Relaxed structures: KCNS

In KCNS, every S atom was replaced by Se or Te. Each began in the structure of KCNS, and the atoms and the lattice relaxed within its symmetry.

KCNS (Pbcm), relaxed in LAK (VASP):
{"group": "Pbcm", "cell": {"a": 6.651, "b": 6.638, "c": 7.39}, "sites": [["C", "4d", 0.2308, 0.7105, 0.75], ["K", "4c", 0.1959, 0.25, 0], ["N", "4d", 0.1084, 0.5802, 0.75], ["S", "4d", 0.3973, 0.6109, 0.25]]}

KCNS (Pbcm), relaxed in vdW-DF (SIESTA):
{"group": "Pbcm", "cell": {"a": 6.864, "b": 6.786, "c": 7.702}, "sites": [["C", "4d", 0.2297, 0.7123, 0.75], ["K", "4c", 0.196, 0.25, 0], ["N", "4d", 0.1077, 0.5813, 0.75], ["S", "4d", 0.3968, 0.6083, 0.25]]}

KCNSe (Pbcm), relaxed in r2SCAN (VASP):
{"group": "Pbcm", "cell": {"a": 6.895, "b": 6.822, "c": 7.688}, "sites": [["C", "4d", 0.2242, 0.6986, 0.75], ["K", "4c", 0.1856, 0.25, 0], ["N", "4d", 0.1078, 0.5712, 0.75], ["Se", "4d", 0.3977, 0.6074, 0.25]]}

KCNSe (Pbcm), relaxed in LAK (VASP):
{"group": "Pbcm", "cell": {"a": 6.872, "b": 6.816, "c": 7.612}, "sites": [["C", "4d", 0.2224, 0.6965, 0.75], ["K", "4c", 0.1832, 0.25, 0], ["N", "4d", 0.1061, 0.5681, 0.75], ["Se", "4d", 0.396, 0.6074, 0.25]]}

KCNSe (Pbcm), relaxed in vdW-DF (SIESTA):
{"group": "Pbcm", "cell": {"a": 7.162, "b": 6.934, "c": 7.919}, "sites": [["C", "4d", 0.2204, 0.6985, 0.75], ["K", "4c", 0.1828, 0.25, 0], ["N", "4d", 0.1049, 0.5694, 0.75], ["Se", "4d", 0.3935, 0.605, 0.25]]}

KCNTe (Pbcm), relaxed in PBEsol (VASP):
{"group": "Pbcm", "cell": {"a": 7.316, "b": 6.856, "c": 7.935}, "sites": [["C", "4d", 0.2144, 0.6765, 0.75], ["K", "4c", 0.1649, 0.25, 0], ["N", "4d", 0.1019, 0.5516, 0.75], ["Te", "4d", 0.3969, 0.6018, 0.25]]}

KCNTe (Pbcm), relaxed in LAK (VASP):
{"group": "Pbcm", "cell": {"a": 7.442, "b": 7.006, "c": 7.989}, "sites": [["C", "4d", 0.2095, 0.6773, 0.75], ["K", "4c", 0.1499, 0.25, 0], ["N", "4d", 0.1055, 0.5493, 0.75], ["Te", "4d", 0.3844, 0.5996, 0.25]]}

KCNTe (Pbcm), relaxed in vdW-DF (SIESTA):
{"group": "Pbcm", "cell": {"a": 7.759, "b": 7.021, "c": 8.245}, "sites": [["C", "4d", 0.2075, 0.6805, 0.75], ["K", "4c", 0.1537, 0.25, 0], ["N", "4d", 0.1018, 0.5524, 0.75], ["Te", "4d", 0.3844, 0.5968, 0.25]]}
